Relaxed structures: CuSiS2Se

Biaxial strain was applied to CuSiS2Se in the (001) plane. Positive strain is tensile. Indices refer to the conventional cell of the ordered crystal (C2/m). The atoms and the rest of the lattice relaxed, so that the only stress is the imposed one.

CuSiS2Se (C2/m), relaxed in r2SCAN+rVV10 (VASP):
{"group": "C2/m", "cell": {"a": 12.683, "b": 3.39, "c": 9.597, "beta": 94.58}, "sites": [["Cu", "4i", 0.1248, 0, 0.4251], ["S", "4i", 0.1375, 0, 0.9016], ["S", "4i", 0.1556, 0.5, 0.5848], ["Se", "4i", 0.0974, 0.5, 0.2453], ["Si", "4i", 0.0827, 0.5, 0.777]]}

CuSiS2Se (C2/m), +1.2% biaxial strain in the (001) plane, relaxed in r2SCAN+rVV10 (VASP):
{"group": "C2/m", "cell": {"a": 12.884, "b": 3.428, "c": 9.501, "beta": 95.24}, "sites": [["Cu", "4i", 0.1215, 0, 0.4273], ["S", "4i", 0.1378, 0, 0.9038], ["S", "4i", 0.1561, 0.5, 0.5859], ["Se", "4i", 0.0938, 0.5, 0.2463], ["Si", "4i", 0.0838, 0.5, 0.7784]]}

CuSiS2Se (C2/m), +1.2% biaxial strain in the (001) plane, relaxed in rev-vdW-DF2 (VASP):
{"group": "C2/m", "cell": {"a": 12.861, "b": 3.45, "c": 9.459, "beta": 94.82}, "sites": [["Cu", "4i", 0.1221, 0, 0.4249], ["S", "4i", 0.1386, 0, 0.9065], ["S", "4i", 0.1559, 0.5, 0.5845], ["Se", "4i", 0.0966, 0.5, 0.2414], ["Si", "4i", 0.0829, 0.5, 0.78]]}

CuSiS2Se (C2/m), +2.4% biaxial strain in the (001) plane, relaxed in r2SCAN+rVV10 (VASP):
{"group": "C2/m", "cell": {"a": 13.037, "b": 3.469, "c": 9.41, "beta": 95.76}, "sites": [["Cu", "4i", 0.1205, 0, 0.4275], ["S", "4i", 0.1382, 0, 0.9049], ["S", "4i", 0.1565, 0.5, 0.586], ["Se", "4i", 0.091, 0.5, 0.246], ["Si", "4i", 0.0847, 0.5, 0.7793]]}

CuSiS2Se (C2/m), +2.4% biaxial strain in the (001) plane, relaxed in rev-vdW-DF2 (VASP):
{"group": "C2/m", "cell": {"a": 13.013, "b": 3.49, "c": 9.362, "beta": 95.38}, "sites": [["Cu", "4i", 0.1206, 0, 0.4259], ["S", "4i", 0.1388, 0, 0.9083], ["S", "4i", 0.1563, 0.5, 0.5851], ["Se", "4i", 0.0939, 0.5, 0.2416], ["Si", "4i", 0.0838, 0.5, 0.7813]]}

CuSiS2Se (C2/m), +3.6% biaxial strain in the (001) plane, relaxed in r2SCAN+rVV10 (VASP):
{"group": "C2/m", "cell": {"a": 13.191, "b": 3.51, "c": 9.315, "beta": 96.34}, "sites": [["Cu", "4i", 0.1184, 0, 0.4284], ["S", "4i", 0.1387, 0, 0.9068], ["S", "4i", 0.1567, 0.5, 0.5865], ["Se", "4i", 0.088, 0.5, 0.2459], ["Si", "4i", 0.0859, 0.5, 0.7807]]}

CuSiS2Se (C2/m), +3.6% biaxial strain in the (001) plane, relaxed in rev-vdW-DF2 (VASP):
{"group": "C2/m", "cell": {"a": 13.166, "b": 3.531, "c": 9.264, "beta": 95.98}, "sites": [["Cu", "4i", 0.1191, 0, 0.4268], ["S", "4i", 0.1394, 0, 0.9104], ["S", "4i", 0.1567, 0.5, 0.5857], ["Se", "4i", 0.0909, 0.5, 0.2415], ["Si", "4i", 0.0849, 0.5, 0.7828]]}

CuSiS2Se (C2/m), +3.6% biaxial strain in the (001) plane, other dimensions held, relaxed in r2SCAN+rVV10 (VASP):
{"group": "C2/m", "cell": {"a": 13.19, "b": 3.51, "c": 9.608, "beta": 94.89}, "sites": [["Cu", "4i", 0.119, 0, 0.4307], ["S", "4i", 0.1334, 0, 0.8955], ["S", "4i", 0.1555, 0.5, 0.5839], ["Se", "4i", 0.0912, 0.5, 0.2533], ["Si", "4i", 0.0825, 0.5, 0.7731]]}

CuSiS2Se (C2/m), +3.6% biaxial strain in the (001) plane, other dimensions held, relaxed in rev-vdW-DF2 (VASP):
{"group": "C2/m", "cell": {"a": 13.167, "b": 3.531, "c": 9.562, "beta": 94.44}, "sites": [["Cu", "4i", 0.1198, 0, 0.428], ["S", "4i", 0.1342, 0, 0.8981], ["S", "4i", 0.155, 0.5, 0.582], ["Se", "4i", 0.0942, 0.5, 0.2479], ["Si", "4i", 0.0814, 0.5, 0.7747]]}
